Tm2Co7In16 (Cmmm)

The starting structure is that of Dy2Pt7In16 (Cmmm), with Dy replaced by Tm, and Pt replaced by Co.

VASP relaxed the atoms and the lattice in PBE, with PBE PAW potentials (Co, In_d, Tm_3), a 520 eV cutoff, Gaussian smearing of 0.1 eV and 3×3×6 k-points along the computed cell's own vectors. The spins are collinear and spin–orbit coupling is left out, so no moment has an orbital part. An atom's moment is the part within a sphere round it, so the atoms' moments needn't add up to the cell's. In a test, a search of spin orders like the one below ended with antiparallel spins for three in four known antiferromagnets, and with parallel ones for seven in eight ferromagnets.

Computing times, on virtual CPUs of a shared Intel Xeon server
Method | k-points | Work | Runs | Total CPU time
PBE (VASP) | 3×3×6 | 1 cell of 25 atoms, relaxed | 4 | 12 h
A total includes any relaxation, mostly from another method's geometry, and further runs for band edges, spin states, other properties or references, whose cells and meshes can differ.

The 4f electrons of Tm are frozen in the core, as in Tm³⁺, so no computed moment includes theirs. By Hund's rules the free ion has 7 μB, from spin and orbit together, and a crystal's field can lower that. The PBE formation energy is against the pure elements, each relaxed by the same method, and has no fitted corrections. In a test on known compounds, such values lay typically 0.05 eV per atom from measured enthalpies, and over 0.18 in one case of ten. It doesn't show whether the crystal is stable against other compounds.

Net spin moment of the 25-atom cell, without the 4f electrons of Tm: PBE gives 0.04 μB
Formation energy: PBE gives −0.045 eV/atom
Volume: PBE gives 20.25 Å³ per atom

In PBE the state given has no atom with a moment of 0.1 μB or more, and no gap or one of under 0.1 eV. Its spins started with sizes of 2.5 μB on Co. The crystal was first relaxed from a start with parallel spins, and two other patterns of signs were then tried at that geometry. The first state is the one given. The nearest other had parallel spins, with a net moment of 0.52 μB for this cell, and lay within 1 meV per atom of Co of it, above or below. So small a difference leaves the true order open. The relaxation kept the symmetry of the atoms and their starting spins. Any distortions of under 0.02 Å were then averaged out.

The crystal is orthorhombic, Cmmm (No. 65), with a = 11.994 Å, b = 19.690 Å, c = 4.286 Å. These and the sites are of the conventional cell, and the computed one has 25 atoms.

Element | Site | Position | Spin moment in PBE, without the 4f electrons of Tm (μB)
Co | 2c | 0, 1/2, 1/2 | 0.03
Co | 4j | 0, 0.2750, 1/2 | 0.00
Co | 8p | 0.2217, 0.1058, 0 | 0.00
In | 4g | 0.3703, 0, 0 | 0.00
In | 8q | 0.3732, 0.1123, 1/2 | 0.00
In | 8p | 0.1319, 0.2801, 0 | 0.00
In | 8q | 0.1301, 0.1659, 1/2 | 0.00
In | 4i | 0, 0.0762, 0 | 0.00
Tm | 4h | 0.1759, 0, 1/2 | 0.00